Crystal record: CsBiTe2 (R3m)

The starting structure is a calculated one from the Alexandria database (agm003149189).

How was it computed?
We optimised the atoms and lattice with plane-wave r2SCAN in VASP, keeping the symmetry. We then ran the hybrid HSE06 (VASP) on the result.

Computing times, on virtual CPUs of a shared AMD EPYC server
Method | k-points | One run
r2SCAN (VASP) | 7×7×7 | 2.5 min on 1 CPU
revTPSS (VASP) | 7×7×7 | 3.4 min on 1 CPU
HSE06 (VASP) | 4×4×4 | 2.6 min on 8 CPUs
M05 (VASP) | 4×4×4 | 4 min on 8 CPUs
One run is the wall time to compute the 4-atom cell from scratch, at fixed geometry with those k-points, plus any analysis of its bands, orbitals and charges, which differs between methods.

Spin-orbit coupling is left out of the properties listed below, though the crystal holds Bi and Te. For the thermal conductivity, force constants were fitted to randomly displaced supercells, with k-meshes of their own, for the phonons' Boltzmann equation with three-phonon, four-phonon and isotope scattering. The crystal is perfect, ordered and at its 0 K volume, and conduction and scattering by electrons are left out. With r2SCAN or PBEsol, half of about 90 measured crystals came within a fifth and nine in ten within a factor of 2, not counting the softest and most anharmonic, for which no value is given. Heat that tunnels between modes is added, by Wigner's formula. Where no program gave Born charges under r2SCAN, PBEsol's were used, which in eleven tests changed a value by up to 4%. A learned potential lacks long-range dipole forces, and is typically 10 to 25% from DFT.

Where are the atoms?
The crystal is trigonal (R3m). Its primitive cell in fractional coordinates:
a, b, c = 4.617, 4.617, 9.39 Å; α, β, γ = 104.23°, 104.23°, 60°
Te 0.4348 0.4348 0.3044
Te 0.23 0.23 0.6901
Cs 0.9999 0.9999 0.9997
Bi 0.8323 0.8323 0.4968

What does the calculation predict?
Method | Band gap (eV) | Formation energy (eV/atom) | Volume per atom (Å³) | Mean lattice thermal conductivity at 300 K (W/(m K))
r2SCAN | 1.33 | −0.732 | 41.55 | 1.01
HSE06 | 1.54 | n/a | n/a | n/a

In r2SCAN the gap is indirect; the valence edge is mainly Te p; the conduction edge is mainly Bi p and Te s. M05 typically makes a semiconductor's gap 0.8 eV too wide. The hybrid M05 in the program VASP disagrees on the band gap, giving 2.52 eV. LDA in the program GPAW disagrees on the band gap, giving 0.92 eV.

What is known of its stability?
At 0 K, r2SCAN finds no imaginary vibration at the zone centre.